Relaxed structures: Hf2V3Rh

One point defect at a time was put into Hf2V3Rh: V-on-Rh antisite; V-on-Hf antisite; Rh-on-Hf antisite. The perfect cell has 24 atoms. Its lattice was held, and the atoms relaxed.

A neutral V-on-Rh antisite in Hf2V3Rh (R-3m), 24-atom cell, relaxed in r2SCAN:
{"group": "R-3m", "cell": {"a": 10.265, "c": 12.715}, "sites": [["Hf", "6c", 0, 0, 0.3756], ["Hf", "18h", 0.0003, 0.5001, 0.3754], ["Rh", "9e", 0, 0.5, 0], ["V", "3a", 0, 0, 0], ["V", "18g", 0, 0.2494, 0.5], ["V", "18h", 0.0827, 0.1654, 0.1648]]}

A neutral V-on-Rh antisite in Hf2V3Rh (R-3m), 24-atom cell, relaxed in PBEsol:
{"group": "R-3m", "cell": {"a": 10.157, "c": 12.69}, "sites": [["Hf", "6c", 0, 0, 0.3753], ["Hf", "18h", 0.0006, 0.5003, 0.3753], ["Rh", "9e", 0, 0.5, 0], ["V", "3a", 0, 0, 0], ["V", "18g", 0, 0.2492, 0.5], ["V", "18h", 0.0828, 0.1655, 0.1647]]}

A neutral V-on-Hf antisite in Hf2V3Rh (R-3m), 24-atom cell, relaxed in r2SCAN:
{"group": "R3m", "cell": {"a": 10.265, "c": 12.715}, "sites": [["Hf", "3a", 0, 0, 0.3766], ["Hf", "9b", 0.0046, 0.5023, 0.3738], ["Hf", "9b", 0.1667, 0.3334, 0.9582], ["Rh", "3a", 0, 0, 0.9999], ["Rh", "9b", 0.167, 0.3341, 0.3339], ["V", "3a", 0, 0, 0.6233], ["V", "9b", 0.0839, 0.1679, 0.1663], ["V", "9b", 0.1658, 0.0829, 0.8312], ["V", "18c", 0.0005, 0.2474, 0.5017]]}

A neutral V-on-Hf antisite in Hf2V3Rh (R-3m), 24-atom cell, relaxed in PBEsol:
{"group": "R3m", "cell": {"a": 10.157, "c": 12.69}, "sites": [["Hf", "3a", 0, 0, 0.3762], ["Hf", "9b", 0.0051, 0.5026, 0.3735], ["Hf", "9b", 0.1668, 0.3335, 0.9584], ["Rh", "3a", 0, 0, 0], ["Rh", "9b", 0.1671, 0.3343, 0.3338], ["V", "3a", 0, 0, 0.6241], ["V", "9b", 0.084, 0.1679, 0.1663], ["V", "9b", 0.1658, 0.0829, 0.8315], ["V", "18c", 0.0005, 0.2473, 0.5016]]}

A neutral Rh-on-Hf antisite in Hf2V3Rh (R-3m), 24-atom cell, relaxed in r2SCAN:
{"group": "R3m", "cell": {"a": 10.265, "c": 12.715}, "sites": [["Hf", "3a", 0, 0, 0.3724], ["Hf", "9b", 0, 0.5, 0.625], ["Hf", "9b", 0.01, 0.505, 0.3735], ["Rh", "3a", 0, 0, 0.0002], ["Rh", "3a", 0, 0, 0.6199], ["Rh", "9b", 0.0007, 0.5003, 0.0012], ["V", "9b", 0.0843, 0.1685, 0.1649], ["V", "9b", 0.1702, 0.0851, 0.8341], ["V", "18c", 0.0859, 0.4185, 0.1686]]}

A neutral Rh-on-Hf antisite in Hf2V3Rh (R-3m), 24-atom cell, relaxed in PBEsol:
{"group": "R3m", "cell": {"a": 10.157, "c": 12.69}, "sites": [["Hf", "3a", 0, 0, 0.3729], ["Hf", "9b", 0.0104, 0.5052, 0.373], ["Hf", "9b", 0.1667, 0.3335, 0.9586], ["Rh", "3a", 0, 0, 0.0003], ["Rh", "3a", 0, 0, 0.6213], ["Rh", "9b", 0.0004, 0.5002, 0.0012], ["V", "9b", 0.0842, 0.1683, 0.1648], ["V", "9b", 0.1701, 0.0851, 0.8341], ["V", "18c", 0.0863, 0.4186, 0.1684]]}
